Relaxed structures: LaPtSb

In LaPtSb, every Pt atom was replaced by Cu, Ag or Au. Each began in the structure of LaPtSb, and the atoms and the lattice relaxed within its symmetry.

LaPtSb (P3m1), relaxed in PBEsol (our DFT code):
{"group": "P3m1", "cell": {"a": 4.539, "c": 4.152}, "sites": [["La", "1b", "1/3", "2/3", 0.9971], ["Pt", "1c", "2/3", "1/3", 0.4585], ["Sb", "1a", 0, 0, 0.5081]]}

LaPtSb (P3m1), relaxed in rev-vdW-DF2 (VASP):
{"group": "P3m1", "cell": {"a": 4.578, "c": 4.176}, "sites": [["La", "1b", "1/3", "2/3", 0.9972], ["Pt", "1c", "2/3", "1/3", 0.4563], ["Sb", "1a", 0, 0, 0.5103]]}

LaPtSb (P3m1), relaxed in BEEF-vdW (VASP):
{"group": "P3m1", "cell": {"a": 4.622, "c": 4.222}, "sites": [["La", "1b", "1/3", "2/3", 0.9981], ["Pt", "1c", "2/3", "1/3", 0.4558], ["Sb", "1a", 0, 0, 0.5099]]}

LaPtSb (P3m1), relaxed in HSE06 (our DFT code):
{"group": "P3m1", "cell": {"a": 4.557, "c": 4.229}, "sites": [["La", "1b", "1/3", "2/3", 0.9944], ["Pt", "1c", "2/3", "1/3", 0.4681], ["Sb", "1a", 0, 0, 0.5013]]}

LaCuSb (P-6m2), relaxed in PBEsol (our DFT code):
{"group": "P-6m2", "cell": {"a": 4.378, "c": 4.321}, "sites": [["Cu", "1c", "1/3", "2/3", 0], ["La", "1b", 0, 0, 0.5], ["Sb", "1e", "2/3", "1/3", 0]]}

LaCuSb (P-6m2), relaxed in rev-vdW-DF2 (VASP):
{"group": "P-6m2", "cell": {"a": 4.424, "c": 4.347}, "sites": [["Cu", "1c", "1/3", "2/3", 0], ["La", "1b", 0, 0, 0.5], ["Sb", "1e", "2/3", "1/3", 0]]}

LaCuSb (P-6m2), relaxed in BEEF-vdW (VASP):
{"group": "P-6m2", "cell": {"a": 4.473, "c": 4.382}, "sites": [["Cu", "1c", "1/3", "2/3", 0], ["La", "1b", 0, 0, 0.5], ["Sb", "1e", "2/3", "1/3", 0]]}

LaCuSb (P-6m2), relaxed in HSE06 (our DFT code):
{"group": "P-6m2", "cell": {"a": 4.425, "c": 4.403}, "sites": [["Cu", "1c", "1/3", "2/3", 0], ["La", "1b", 0, 0, 0.5], ["Sb", "1e", "2/3", "1/3", 0]]}

LaAgSb (P-6m2), unstable to distortion according to a learned potential, relaxed in PBEsol (our DFT code):
{"group": "P-6m2", "cell": {"a": 4.621, "c": 4.232}, "sites": [["Ag", "1c", "1/3", "2/3", 0], ["La", "1b", 0, 0, 0.5], ["Sb", "1e", "2/3", "1/3", 0]]}

LaAgSb (P-6m2), unstable to distortion according to a learned potential, relaxed in rev-vdW-DF2 (VASP):
{"group": "P-6m2", "cell": {"a": 4.665, "c": 4.256}, "sites": [["Ag", "1c", "1/3", "2/3", 0], ["La", "1b", 0, 0, 0.5], ["Sb", "1e", "2/3", "1/3", 0]]}

LaAgSb (P-6m2), unstable to distortion according to a learned potential, relaxed in BEEF-vdW (VASP):
{"group": "P-6m2", "cell": {"a": 4.738, "c": 4.29}, "sites": [["Ag", "1c", "1/3", "2/3", 0], ["La", "1b", 0, 0, 0.5], ["Sb", "1e", "2/3", "1/3", 0]]}

LaAgSb (P-6m2), unstable to distortion according to a learned potential, relaxed in HSE06 (our DFT code):
{"group": "P-6m2", "cell": {"a": 4.656, "c": 4.345}, "sites": [["Ag", "1c", "1/3", "2/3", 0], ["La", "1b", 0, 0, 0.5], ["Sb", "1e", "2/3", "1/3", 0]]}

LaAuSb (P3m1), relaxed in PBEsol (our DFT code):
{"group": "P3m1", "cell": {"a": 4.574, "c": 4.315}, "sites": [["Au", "1c", "2/3", "1/3", 0.4112], ["La", "1b", "1/3", "2/3", 0.0087], ["Sb", "1a", 0, 0, 0.5439]]}

LaAuSb (P3m1), relaxed in rev-vdW-DF2 (VASP):
{"group": "P3m1", "cell": {"a": 4.615, "c": 4.358}, "sites": [["Au", "1c", "2/3", "1/3", 0.4012], ["La", "1b", "1/3", "2/3", 0.0113], ["Sb", "1a", 0, 0, 0.5513]]}

LaAuSb (P3m1), relaxed in BEEF-vdW (VASP):
{"group": "P3m1", "cell": {"a": 4.681, "c": 4.407}, "sites": [["Au", "1c", "2/3", "1/3", 0.3978], ["La", "1b", "1/3", "2/3", 0.0123], ["Sb", "1a", 0, 0, 0.5538]]}

LaAuSb (P3m1), relaxed in HSE06 (our DFT code):
{"group": "P3m1", "cell": {"a": 4.593, "c": 4.42}, "sites": [["Au", "1c", "2/3", "1/3", 0.4169], ["La", "1b", "1/3", "2/3", 0.0076], ["Sb", "1a", 0, 0, 0.5393]]}

LaCuSb (P-6m2), held on the lattice of LaPtSb, relaxed in r2SCAN (our DFT code):
{"group": "P-6m2", "cell": {"a": 4.566, "c": 4.258}, "sites": [["Cu", "1c", "1/3", "2/3", 0], ["La", "1b", 0, 0, 0.5], ["Sb", "1e", "2/3", "1/3", 0]]}

LaCuSb (P-6m2), held on the lattice of LaPtSb, relaxed in PBEsol (our DFT code):
{"group": "P-6m2", "cell": {"a": 4.539, "c": 4.152}, "sites": [["Cu", "1c", "1/3", "2/3", 0], ["La", "1b", 0, 0, 0.5], ["Sb", "1e", "2/3", "1/3", 0]]}

LaCuSb (P-6m2), held on the lattice of LaPtSb, relaxed in rev-vdW-DF2 (VASP):
{"group": "P-6m2", "cell": {"a": 4.577, "c": 4.177}, "sites": [["Cu", "1c", "1/3", "2/3", 0], ["La", "1b", 0, 0, 0.5], ["Sb", "1e", "2/3", "1/3", 0]]}

LaCuSb (P-6m2), held on the lattice of LaPtSb, relaxed in BEEF-vdW (VASP):
{"group": "P-6m2", "cell": {"a": 4.622, "c": 4.222}, "sites": [["Cu", "1c", "1/3", "2/3", 0], ["La", "1b", 0, 0, 0.5], ["Sb", "1e", "2/3", "1/3", 0]]}

LaCuSb (P-6m2), held on the lattice of LaPtSb, relaxed in HSE06 (our DFT code):
{"group": "P-6m2", "cell": {"a": 4.557, "c": 4.229}, "sites": [["Cu", "1c", "1/3", "2/3", 0], ["La", "1b", 0, 0, 0.5], ["Sb", "1e", "2/3", "1/3", 0]]}
